Relaxed structures from a DFT study of interstitial Na in GaSb (F-43m)

They can include metastable forms and reference structures, such as a clean host or a free molecule. Learned potentials proposed many of the starting structures, and made any amorphous part.

A periodic cell (Ga27NaSb27, charge +1), relaxed in r2SCAN+rVV10:
55
Lattice="9.157 0 -9.157 0 9.157 -9.157 9.157 9.157 0" pbc="T T T"
Sb 10.662 10.68 -16.789
Sb 13.708 13.746 -16.822
Sb 16.772 16.787 -16.783
Ga 12.176 9.149 -15.271
Sb 10.666 7.621 -13.741
Sb 13.711 10.649 -13.736
Sb 7.601 10.695 -13.742
Sb 10.628 13.743 -13.742
Na 13.701 13.736 -13.738
Sb 16.799 13.735 -13.725
Sb 13.715 16.824 -13.731
Ga 9.132 9.157 -12.254
Ga 12.19 6.104 -12.209
Ga 15.254 9.148 -12.2
Ga 18.3 12.191 -12.194
Ga 6.16 6.186 -12.124
Ga 12.11 12.138 -12.138
Sb 10.67 4.572 -10.689
Sb 13.718 7.625 -10.691
Sb 10.617 10.641 -10.652
Sb 4.558 10.696 -10.693
Sb 16.77 10.674 -10.677
Sb 7.605 13.744 -10.692
Sb 10.663 16.789 -10.676
Sb 7.66 7.683 -10.629
Sb 13.713 13.73 -10.65
Ga 12.18 3.04 -9.16
Ga 9.132 6.059 -9.159
Ga 15.255 6.121 -9.164
Ga 6.042 9.159 -9.156
Ga 12.22 9.163 -9.167
Ga 18.295 9.153 -9.152
Ga 9.129 12.237 -9.165
Ga 15.25 12.194 -9.15
Ga 12.175 15.264 -9.148
Sb 10.603 7.686 -7.692
Sb 7.642 10.645 -7.674
Sb 7.6 4.573 -7.624
Sb 4.551 7.622 -7.627
Sb 13.712 10.689 -7.624
Sb 10.665 13.726 -7.627
Ga 12.107 6.202 -6.188
Ga 6.152 12.148 -6.176
Ga 9.133 3.043 -6.117
Ga 6.081 6.106 -6.105
Ga 9.131 9.167 -6.077
Ga 15.248 9.165 -6.117
Ga 12.192 12.213 -6.098
Ga 9.144 15.26 -6.116
Sb 4.557 4.586 -4.58
Sb 7.606 7.627 -4.581
Sb 10.668 10.687 -4.577
Ga 6.083 3.064 -3.058
Ga 9.13 6.123 -3.042
Ga 12.176 9.166 -3.037

A periodic cell (Ga64NaSb64, charge +1), relaxed in r2SCAN+rVV10:
129
Lattice="-12.2093 0 12.2093 0 12.2093 12.2093 -12.2093 12.2093 0" pbc="T T T"
Ga -0.005 0.004 0.006
Ga -3.047 3.047 0.006
Ga -6.092 6.091 0.012
Ga -9.172 9.169 0.014
Ga -3.047 0.005 3.047
Ga -0.005 3.046 3.047
Ga -6.098 3.053 3.052
Ga -9.154 6.106 3.053
Ga -3.053 6.097 3.053
Ga -12.21 9.164 3.052
Ga -6.106 9.155 3.052
Ga -9.164 12.209 3.053
Sb -4.58 4.58 4.581
Sb -7.63 7.631 4.577
Sb -10.681 10.681 4.581
Sb -13.736 13.734 4.579
Ga -6.093 0.012 6.089
Ga -9.157 3.054 6.106
Ga -3.052 3.052 6.099
Ga -12.209 6.105 6.108
Ga -6.106 6.106 6.106
Ga -0.01 6.091 6.091
Ga -15.249 9.167 6.089
Ga -9.156 9.155 6.106
Ga -3.052 9.155 6.106
Ga -12.21 12.209 6.099
Ga -6.107 12.21 6.106
Ga -9.171 15.252 6.092
Sb -7.63 4.577 7.63
Sb -10.684 7.631 7.631
Sb -4.577 7.63 7.631
Sb -13.733 10.683 7.626
Sb -7.631 10.684 7.631
Sb -16.787 13.737 7.626
Sb -10.684 13.732 7.626
Sb -13.738 16.787 7.626
Ga -15.243 12.227 9.142
Ga -12.227 15.245 9.141
Ga -9.173 0.013 9.173
Ga -12.21 3.052 9.165
Ga -6.106 3.051 9.155
Ga -15.251 6.089 9.171
Ga -9.156 6.106 9.156
Ga -3.052 6.106 9.156
Ga -18.234 9.239 9.24
Ga -12.211 9.155 9.156
Ga -6.106 9.156 9.156
Ga -0.011 9.175 9.172
Ga -9.155 12.21 9.156
Ga -3.053 12.21 9.165
Ga -6.09 15.252 9.17
Ga -9.24 18.236 9.237
Sb -10.681 4.58 10.681
Sb -13.733 7.625 10.684
Sb -7.631 7.63 10.684
Sb -16.732 10.739 10.741
Sb -10.678 10.677 10.677
Sb -4.58 10.68 10.681
Sb -19.844 13.739 10.685
Sb -13.735 13.736 10.693
Sb -7.625 13.732 10.683
Sb -10.739 16.735 10.738
Sb -16.794 16.792 10.677
Sb -13.739 19.846 10.682
Ga -9.164 3.052 12.21
Ga -12.21 6.098 12.21
Ga -6.106 6.106 12.21
Ga -15.244 9.141 12.228
Ga -9.156 9.155 12.21
Ga -3.052 9.163 12.21
Ga -18.332 12.227 12.229
Ga -12.202 12.203 12.204
Ga -6.098 12.21 12.209
Ga -9.142 15.245 12.226
Ga -15.267 15.27 12.204
Ga -12.228 18.332 12.227
Sb -13.735 4.577 13.736
Sb -16.786 7.626 13.739
Sb -10.684 7.626 13.732
Sb -19.846 10.683 13.74
Sb -13.736 10.693 13.736
Sb -7.625 10.683 13.731
Sb -22.893 13.734 13.735
Sb -16.779 13.736 13.734
Sb -10.691 13.736 13.736
Sb -4.577 13.735 13.735
Sb -19.844 16.785 13.731
Sb -13.733 16.78 13.737
Sb -7.627 16.785 13.739
Sb -16.788 19.845 13.731
Sb -10.685 19.842 13.742
Sb -13.735 22.893 13.735
Ga -12.227 9.142 15.244
Ga -9.14 12.228 15.243
Ga -18.33 15.244 15.245
Ga -15.245 18.331 15.244
Ga -9.171 6.09 15.251
Ga -6.089 9.173 15.253
Ga -15.269 12.204 15.269
Ga -12.203 15.268 15.27
Sb -10.74 10.743 16.731
Sb -16.733 16.734 16.733
Sb -13.739 7.626 16.786
Sb -16.793 10.677 16.793
Sb -19.845 13.732 16.787
Sb -13.736 13.734 16.78
Sb -7.628 13.742 16.785
Sb -22.899 16.78 16.781
Sb -10.678 16.794 16.792
Sb -19.842 19.843 16.75
Sb -13.728 19.84 16.785
Sb -16.779 22.899 16.785
Ga -9.239 9.245 18.232
Ga -18.234 18.237 18.234
Ga -12.228 12.229 18.333
Ga -15.245 15.245 18.33
Sb -13.742 10.685 19.844
Sb -16.786 13.731 19.843
Sb -10.684 13.741 19.844
Sb -19.84 16.753 19.84
Sb -13.731 16.785 19.844
Sb -22.931 19.844 19.839
Na -19.847 19.841 19.838
Sb -16.751 19.841 19.842
Sb -19.84 22.932 19.842
Sb -13.735 13.735 22.894
Sb -16.783 16.782 22.9
Sb -19.841 19.841 22.93
Sb -22.896 22.898 22.9

A periodic cell (Ga27NaSb27, charge +1), relaxed in r2SCAN+rVV10:
55
Lattice="9.157 0 -9.157 0 9.157 -9.157 9.157 9.157 0" pbc="T T T"
Sb 10.717 10.676 -16.788
Sb 13.745 13.731 -16.791
Sb 16.785 16.758 -16.788
Sb 10.595 13.641 -13.832
Sb 13.806 16.865 -13.813
Sb 10.688 7.624 -13.729
Sb 7.629 10.676 -13.703
Sb 13.741 10.682 -13.737
Sb 16.788 13.735 -13.742
Ga 6.134 6.108 -12.207
Ga 9.174 9.144 -12.203
Ga 12.213 12.187 -12.206
Na 12.201 15.26 -12.201
Sb 10.684 4.575 -10.686
Sb 7.635 7.64 -10.676
Sb 13.73 7.621 -10.688
Sb 4.59 10.689 -10.673
Sb 10.68 10.683 -10.678
Sb 16.785 10.678 -10.716
Sb 7.636 13.731 -10.678
Sb 13.829 13.653 -10.591
Sb 10.611 16.874 -10.606
Ga 9.17 6.111 -9.171
Ga 12.203 9.142 -9.173
Ga 6.113 9.164 -9.15
Ga 9.157 12.207 -9.153
Ga 9.085 0.069 -9.087
Ga 6.182 2.973 -9.079
Ga 3.059 6.11 -9.123
Sb 7.631 4.613 -7.63
Sb 4.589 7.642 -7.624
Sb 10.678 7.637 -7.635
Sb 7.634 10.688 -7.627
Sb 13.703 10.678 -7.632
Sb 10.679 13.734 -7.631
Ga 6.171 0.066 -6.174
Ga 9.076 2.968 -6.185
Ga 3.046 3.066 -6.097
Ga 0.012 6.101 -6.094
Ga 6.093 6.113 -6.088
Ga 12.206 6.1 -6.138
Ga 3.06 9.143 -6.087
Ga 9.154 9.159 -6.109
Ga 6.107 12.208 -6.105
Sb 4.578 4.578 -4.577
Sb 7.633 7.637 -4.58
Sb 10.675 10.69 -4.589
Ga 3.054 0.045 -3.054
Ga 0.007 3.064 -3.061
Ga 3.051 6.095 -3.053
Ga 9.138 6.101 -3.057
Ga 6.089 9.14 -3.058
Ga 6.097 3.066 -3.045
Ga 3.059 3.064 -0.01
Ga 6.096 6.098 -0.015

A periodic cell (Ga27NaSb27, charge +1), relaxed in HSE06:
55
Lattice="9.157 0 -9.157 0 9.157 -9.157 9.157 9.157 0" pbc="T T T"
Sb 10.662 10.68 -16.789
Sb 13.708 13.746 -16.822
Sb 16.772 16.787 -16.783
Ga 12.176 9.149 -15.271
Sb 10.666 7.621 -13.741
Sb 13.711 10.649 -13.736
Sb 7.601 10.695 -13.742
Sb 10.628 13.743 -13.742
Na 13.701 13.736 -13.738
Sb 16.799 13.735 -13.725
Sb 13.715 16.824 -13.731
Ga 9.132 9.157 -12.254
Ga 12.19 6.104 -12.209
Ga 15.254 9.148 -12.2
Ga 18.3 12.191 -12.194
Ga 6.16 6.186 -12.124
Ga 12.11 12.138 -12.138
Sb 10.67 4.572 -10.689
Sb 13.718 7.625 -10.691
Sb 10.617 10.641 -10.652
Sb 4.558 10.696 -10.693
Sb 16.77 10.674 -10.677
Sb 7.605 13.744 -10.692
Sb 10.663 16.789 -10.676
Sb 7.66 7.683 -10.629
Sb 13.713 13.73 -10.65
Ga 12.18 3.04 -9.16
Ga 9.132 6.059 -9.159
Ga 15.255 6.121 -9.164
Ga 6.042 9.159 -9.156
Ga 12.22 9.163 -9.167
Ga 18.295 9.153 -9.152
Ga 9.129 12.237 -9.165
Ga 15.25 12.194 -9.15
Ga 12.175 15.264 -9.148
Sb 10.603 7.686 -7.692
Sb 7.642 10.645 -7.674
Sb 7.6 4.573 -7.624
Sb 4.551 7.622 -7.627
Sb 13.712 10.689 -7.624
Sb 10.665 13.726 -7.627
Ga 12.107 6.202 -6.188
Ga 6.152 12.148 -6.176
Ga 9.133 3.043 -6.117
Ga 6.081 6.106 -6.105
Ga 9.131 9.167 -6.077
Ga 15.248 9.165 -6.117
Ga 12.192 12.213 -6.098
Ga 9.144 15.26 -6.116
Sb 4.557 4.586 -4.58
Sb 7.606 7.627 -4.581
Sb 10.668 10.687 -4.577
Ga 6.083 3.064 -3.058
Ga 9.13 6.123 -3.042
Ga 12.176 9.166 -3.037

A periodic cell (Ga27NaSb27, net moment 1 μB), relaxed in HSE06:
55
Lattice="9.157 0 -9.157 0 9.157 -9.157 9.157 9.157 0" pbc="T T T"
Sb 10.661 10.681 -16.789
Sb 13.711 13.746 -16.82
Sb 16.771 16.787 -16.785
Ga 12.174 9.147 -15.275
Sb 10.667 7.625 -13.74
Sb 7.604 10.695 -13.738
Sb 13.715 10.655 -13.735
Sb 10.631 13.746 -13.74
Na 13.709 13.742 -13.738
Sb 16.802 13.739 -13.727
Sb 13.718 16.828 -13.728
Ga 9.13 9.155 -12.251
Ga 12.185 6.103 -12.215
Ga 15.247 9.15 -12.203
Ga 18.295 12.193 -12.201
Ga 6.165 6.19 -12.125
Ga 12.109 12.137 -12.144
Sb 10.671 4.573 -10.689
Sb 13.717 7.626 -10.69
Sb 4.558 10.696 -10.689
Sb 16.77 10.678 -10.677
Sb 7.607 13.739 -10.688
Sb 10.662 16.789 -10.676
Sb 7.668 7.692 -10.621
Sb 10.618 10.642 -10.645
Sb 13.718 13.74 -10.648
Ga 12.176 3.04 -9.165
Ga 9.13 6.06 -9.161
Ga 15.249 6.114 -9.169
Ga 6.04 9.157 -9.157
Ga 12.217 9.163 -9.166
Ga 18.289 9.151 -9.157
Ga 9.131 12.231 -9.162
Ga 15.245 12.195 -9.154
Ga 12.172 15.262 -9.151
Sb 10.605 7.691 -7.688
Sb 7.65 10.643 -7.673
Sb 7.602 4.573 -7.621
Sb 4.552 7.624 -7.623
Sb 13.718 10.689 -7.622
Sb 10.669 13.73 -7.624
Ga 12.102 6.198 -6.192
Ga 6.15 12.139 -6.184
Ga 9.129 3.041 -6.118
Ga 6.078 6.103 -6.106
Ga 9.129 9.165 -6.075
Ga 15.248 9.162 -6.117
Ga 12.19 12.21 -6.102
Ga 9.141 15.26 -6.119
Sb 4.559 4.585 -4.577
Sb 7.605 7.627 -4.575
Sb 10.672 10.689 -4.572
Ga 6.078 3.058 -3.06
Ga 9.126 6.116 -3.044
Ga 12.175 9.163 -3.04

A periodic cell (Ga27NaSb27, charge +1), relaxed in DD-RSH-CAM:
55
Lattice="9.157 0 -9.157 0 9.157 -9.157 9.157 9.157 0" pbc="T T T"
Sb 10.662 10.68 -16.789
Sb 13.708 13.746 -16.822
Sb 16.772 16.787 -16.783
Ga 12.176 9.149 -15.271
Sb 10.666 7.621 -13.741
Sb 13.711 10.649 -13.736
Sb 7.601 10.695 -13.742
Sb 10.628 13.743 -13.742
Na 13.701 13.736 -13.738
Sb 16.799 13.735 -13.725
Sb 13.715 16.824 -13.731
Ga 9.132 9.157 -12.254
Ga 12.19 6.104 -12.209
Ga 15.254 9.148 -12.2
Ga 18.3 12.191 -12.194
Ga 6.16 6.186 -12.124
Ga 12.11 12.138 -12.138
Sb 10.67 4.572 -10.689
Sb 13.718 7.625 -10.691
Sb 10.617 10.641 -10.652
Sb 4.558 10.696 -10.693
Sb 16.77 10.674 -10.677
Sb 7.605 13.744 -10.692
Sb 10.663 16.789 -10.676
Sb 7.66 7.683 -10.629
Sb 13.713 13.73 -10.65
Ga 12.18 3.04 -9.16
Ga 9.132 6.059 -9.159
Ga 15.255 6.121 -9.164
Ga 6.042 9.159 -9.156
Ga 12.22 9.163 -9.167
Ga 18.295 9.153 -9.152
Ga 9.129 12.237 -9.165
Ga 15.25 12.194 -9.15
Ga 12.175 15.264 -9.148
Sb 10.603 7.686 -7.692
Sb 7.642 10.645 -7.674
Sb 7.6 4.573 -7.624
Sb 4.551 7.622 -7.627
Sb 13.712 10.689 -7.624
Sb 10.665 13.726 -7.627
Ga 12.107 6.202 -6.188
Ga 6.152 12.148 -6.176
Ga 9.133 3.043 -6.117
Ga 6.081 6.106 -6.105
Ga 9.131 9.167 -6.077
Ga 15.248 9.165 -6.117
Ga 12.192 12.213 -6.098
Ga 9.144 15.26 -6.116
Sb 4.557 4.586 -4.58
Sb 7.606 7.627 -4.581
Sb 10.668 10.687 -4.577
Ga 6.083 3.064 -3.058
Ga 9.13 6.123 -3.042
Ga 12.176 9.166 -3.037

A periodic cell (Ga27NaSb27, net moment 1 μB), relaxed in DD-RSH-CAM:
55
Lattice="9.157 0 -9.157 0 9.157 -9.157 9.157 9.157 0" pbc="T T T"
Sb 10.661 10.685 -16.789
Sb 13.712 13.747 -16.813
Sb 16.771 16.787 -16.788
Ga 12.177 9.147 -15.27
Sb 10.665 7.626 -13.743
Sb 7.605 10.693 -13.738
Sb 13.713 10.668 -13.737
Sb 10.636 13.747 -13.738
Na 13.712 13.743 -13.736
Sb 16.796 13.742 -13.732
Sb 13.719 16.826 -13.729
Ga 12.185 6.102 -12.216
Ga 9.134 9.151 -12.248
Ga 15.244 9.154 -12.205
Ga 18.294 12.198 -12.205
Ga 6.17 6.19 -12.122
Ga 12.106 12.13 -12.138
Sb 10.669 4.575 -10.689
Sb 13.716 7.626 -10.691
Sb 4.556 10.695 -10.686
Sb 16.768 10.682 -10.68
Sb 7.606 13.739 -10.686
Sb 13.715 13.743 -10.653
Sb 10.66 16.79 -10.676
Sb 7.67 7.695 -10.622
Sb 10.614 10.64 -10.639
Ga 12.179 3.044 -9.163
Ga 9.133 6.064 -9.161
Ga 15.248 6.111 -9.166
Ga 6.045 9.153 -9.156
Ga 12.216 9.161 -9.164
Ga 18.29 9.153 -9.156
Ga 9.133 12.226 -9.16
Ga 15.243 12.198 -9.155
Ga 12.174 15.257 -9.15
Sb 10.606 7.692 -7.687
Sb 7.656 10.642 -7.678
Sb 7.603 4.576 -7.624
Sb 4.548 7.628 -7.625
Sb 13.718 10.687 -7.624
Sb 10.665 13.732 -7.626
Ga 12.103 6.198 -6.191
Ga 6.155 12.131 -6.188
Ga 9.13 3.043 -6.114
Ga 6.077 6.104 -6.107
Ga 9.131 9.163 -6.077
Ga 15.249 9.159 -6.115
Ga 12.189 12.208 -6.104
Ga 9.141 15.256 -6.117
Sb 4.557 4.581 -4.578
Sb 7.603 7.628 -4.577
Sb 10.67 10.689 -4.573
Ga 6.08 3.054 -3.056
Ga 9.127 6.112 -3.044
Ga 12.177 9.161 -3.041
